Trigonal YSc3C2S2 from first principles

The starting structure is a calculated one from the Open Quantum Materials Database.

Method
r2SCAN: meta-GGA DFT (our DFT code), gave the structure
PBEsol: plane-wave DFT (our DFT code), relaxed for itself
PET-OMAD-S: machine-learned potential, relaxed for itself

Computing times, on virtual CPUs of a shared AMD EPYC server
Method | k-points | One run
r2SCAN (our DFT code) | 12×12×3 | 57 s on 1 CPU
r2SCAN (VASP) | 12×12×3 | not given
PBEsol (our DFT code) | 12×12×3 | 27 s on 1 CPU
r2SCAN (our DFT code, second run) | 12×12×3 | 35 s on 1 CPU
TASK (VASP) | 12×12×3 | not given
HSE06 (VASP) | 4×4×1 | not given
HSE06 (our DFT code) | 4×4×1 | 31 s on 1 CPU
PET-OMAD-S | n/a | under 1 s on 1 CPU
One run is the wall time to compute the 8-atom cell from scratch, at fixed geometry with those k-points, plus any analysis of its bands, orbitals and charges, which differs between methods. Semilocal runs correct the energies, forces and stresses of HSE06 (VASP) and HSE06 (our DFT code) for a coarse k-mesh, and a single run's time leaves them out.

The formation energy's elemental references include diamond-cubic C and the S8 molecule. The density of states is a broadened average over interpolated bands, and can be 20% or more from the value at the Fermi level itself.

Structure
The crystal is trigonal (P3m1). Its primitive cell in JSON:
{"lattice_angstrom": [[3.5161, 0.0, 0.0], [-1.758, 3.045, 0.0], [0.0, 0.0, 12.1761]], "species": ["C", "C", "S", "S", "Sc", "Sc", "Sc", "Y"], "fractional": [[0.6667, 0.3333, 0.4012], [0.6667, 0.3333, 0.8874], [0.0, 0.0, 0.6441], [0.3333, 0.6667, 0.1592], [0.0, 0.0, 0.3016], [0.3333, 0.6667, 0.5004], [0.3333, 0.6667, 0.7872], [0.0, 0.0, 0.9996]]}

Y has 3 C at 2.45 and 3 S at 2.81 Å; Sc has 3 C at 2.36 to 2.37 and 3 S at 2.67 to 2.68 Å.

Stability
At 0 K, PBEsol finds no imaginary vibration at the zone centre.

Properties
Formation energy (eV/atom): r2SCAN gives −1.565, PBEsol gives −1.369, PET-OMAD-S gives −1.369
Bulk modulus (GPa): PBEsol gives 128, PET-OMAD-S gives 118
Density of states within 0.4 eV of E_F (states/eV per atom): PBEsol gives 0.11
Shear modulus (GPa): PBEsol gives 90, PET-OMAD-S gives 86

LDA in the program GPAW has no result, as it didn't converge within the allowed steps.